Relaxed structures: MgZn2O3

In MgZn2O3, one O atom in 18 (site 3 of 6) was replaced by N or Br. All runs used one cell of 36 atoms, in which the atoms and the lattice relaxed.

N substituting for O (site 3 of 6) in MgZn2O3 (Cm), 1 in 18, spin-polarized, relaxed in PBE (VASP):
36
Lattice="1.8965 0 -7.4734 -5.9769 4.963 -0.0544 5.9769 4.963 0.0544" pbc="T T T"
O -1.393 4.963 -6.816
O 4.621 3.29 -6.737
O 4.621 6.636 -6.737
N 1.896 4.963 -6.389
O 1.814 1.649 -6.335
O 1.814 8.277 -6.335
Zn -3.166 4.963 -5.873
Zn 2.818 3.339 -5.818
Zn 2.818 6.587 -5.818
Mg 0.054 1.658 -5.389
Mg -0.002 4.963 -5.412
Mg 0.054 8.268 -5.389
O -0.036 3.322 -4.308
O -0.036 6.605 -4.308
O 5.933 4.963 -4.249
O -2.798 4.963 -3.894
O 3.18 3.302 -3.826
O 3.18 6.624 -3.826
Zn -1.805 3.311 -3.345
Zn 4.174 4.963 -3.275
Zn -1.805 6.615 -3.345
Zn -4.595 4.963 -2.957
Zn 1.383 3.309 -2.9
Zn 1.383 6.617 -2.9
O 1.299 1.656 -1.771
O 1.299 8.27 -1.771
O 1.288 4.963 -1.749
O -1.496 3.304 -1.38
O -1.496 6.622 -1.38
O 4.478 4.963 -1.299
Zn -0.485 1.656 -0.832
Zn -0.515 4.963 -0.823
Zn -0.485 8.27 -0.832
Mg -3.257 3.308 -0.436
Mg -3.257 6.618 -0.436
Mg 2.715 4.963 -0.346

Br substituting for O (site 3 of 6) in MgZn2O3 (Cm), 1 in 18, relaxed in PBE (VASP):
36
Lattice="1.9673 0 -7.6191 -6.0751 5.0199 -0.0239 6.0751 5.0199 0.0239" pbc="T T T"
O 4.758 3.318 -6.901
O -1.481 5.02 -6.928
O 4.758 6.722 -6.901
O 1.833 1.668 -6.487
O 1.833 8.372 -6.487
Br 1.745 5.02 -6.401
Zn -3.299 5.02 -6.025
Zn 3.125 3.014 -5.839
Zn 3.125 7.026 -5.839
Mg 0.095 1.686 -5.483
Mg 0.095 8.354 -5.483
Mg -0.61 5.02 -5.139
O 6.098 5.02 -4.371
O -0.094 3.293 -4.313
O -0.094 6.747 -4.313
O -2.65 5.02 -4.051
O 3.247 3.376 -3.901
O 3.247 6.664 -3.901
Zn 4.322 5.02 -3.36
Zn -1.862 3.251 -3.307
Zn -1.862 6.789 -3.307
Zn 1.43 3.332 -2.995
Zn -4.581 5.02 -3.025
Zn 1.43 6.707 -2.995
O 1.386 5.02 -1.852
O 1.383 1.661 -1.83
O 1.383 8.379 -1.83
O -1.499 3.319 -1.371
O 4.585 5.02 -1.358
O -1.499 6.721 -1.371
Zn -0.495 5.02 -1.276
Zn -0.425 1.651 -0.895
Zn -0.425 8.389 -0.895
Mg -3.267 3.37 -0.435
Mg 2.805 5.02 -0.404
Mg -3.267 6.67 -0.435
